Trigonal Nb4TiC5 from first principles

Nb4TiC5 was modelled from Ta4TiC5 (R-3m; itself made from TaC by substitution) by replacing Ta by Nb.

Structure relaxed by r2SCAN in a DFT program. Relaxed separately: PBEsol and the machine-learned potential PET-OMat-S.

Computing times, on virtual CPUs of a shared AMD EPYC server
Method | k-points | One run
r2SCAN | 10×10×10 | 73 s on 1 CPU
PBEsol | 10×10×10 | 48 s on 1 CPU
r2SCAN+rVV10 | 10×10×10 | 78 s on 1 CPU
HSE06 | 10×10×10 | 34 s on 12 CPUs
PET-OMat-S | n/a | under 1 s on 1 CPU
One run is the wall time to compute the 10-atom cell from scratch, at fixed geometry with those k-points, plus any analysis of its bands, orbitals and charges, which differs between methods.

The formation energy's elemental references include diamond-cubic C. The density of states is a broadened average over interpolated bands, and can be 20% or more from the value at the Fermi level itself.

Property | Method and value
Formation energy (eV/atom) | r2SCAN gives −0.777, PBEsol gives −0.705, PET-OMat-S gives −0.603
Volume per atom (Å³) | r2SCAN gives 11.04, PBEsol gives 10.80, PET-OMat-S gives 11.19
Bulk modulus (GPa) | PET-OMat-S gives 278
Density of states at E_F (states/eV per atom) | r2SCAN gives 0.29, PBEsol gives 0.30

It has no band gap in r2SCAN, and the states at the Fermi level are mainly Nb d and C p. It has none in HSE06 either.

At 0 K, PET-OMat-S finds no imaginary vibration in a supercell of 40 atoms.

The crystal is trigonal (R-3m). Its primitive cell in fractional coordinates:
a, b, c = 3.151, 3.151, 12.967 Å; α, β, γ = 96.98°, 96.98°, 60°
C 0.3013 0.3013 0.9038
C 0.9007 0.9007 0.7021
C 0.5 0.5 0.5
C 0.0993 0.0993 0.2979
C 0.6987 0.6987 0.0962
Ti 0 0 0
Nb 0.6009 0.6009 0.8026
Nb 0.2005 0.2005 0.6016
Nb 0.7995 0.7995 0.3984
Nb 0.3991 0.3991 0.1974